Cu5Zn2O7 (C2/m)

This crystal was derived from Mg5Zn2O7 (C2/m; itself made from MgO by substitution) by replacing Mg by Cu.

The DFT code relaxed the cell in PBEsol, with the DFT code's soft PAW datasets, plane waves to 420 eV, Gaussian smearing of 0.1 eV.

Computing times, on virtual CPUs of a shared Intel Xeon (Granite Rapids) server
Method | k-points | One run
PBEsol | 9×9×5 | 3.3 min on 4 CPUs
One run is the wall time to compute the 14-atom cell from scratch, at fixed geometry with those k-points, plus any analysis of its bands, orbitals and charges, which differs between methods.

PBEsol often misses the gap of magnetic compounds like this one. The density of states is a broadened average over interpolated bands, and can be 20% or more from the value at the Fermi level itself. The spins were started parallel, and another order may lie lower.

The crystal is monoclinic (C2/m). Its primitive cell in extended XYZ format, in Å:
14
Lattice="-2.0978 4.7033 0.0254 2.0978 4.7033 0.0254 0 -0.9651 -6.5965" pbc="T T T"
O 0 3.229 -5.151
O 0 6.045 -4.2
O 0 -0.483 -3.298
O 0 2.396 -2.346
O 0 5.212 -1.395
O 0 8.014 -0.405
O 0 0.428 -6.14
Cu 0 7.948 -5.119
Cu 0 1.365 -4.228
Cu 0 4.221 -3.273
Cu 0 7.077 -2.318
Cu 0 0.493 -1.427
Zn 0 5.137 -6.087
Zn 0 3.304 -0.458

Property | PBEsol
Formation energy (eV/atom) | −0.690
Spin moment per atom (μB) | 0.01
Volume per atom (Å³) | 9.29
Density of states within 0.4 eV of E_F (states/eV per atom) | 0.63

It has no band gap in PBEsol. The hybrid HSEsol in a DFT program has no result, as its electronic state failed the program's own checks. The machine-learned potential SevenNet-l3i5 has no result, as it relaxes the crystal to another structure.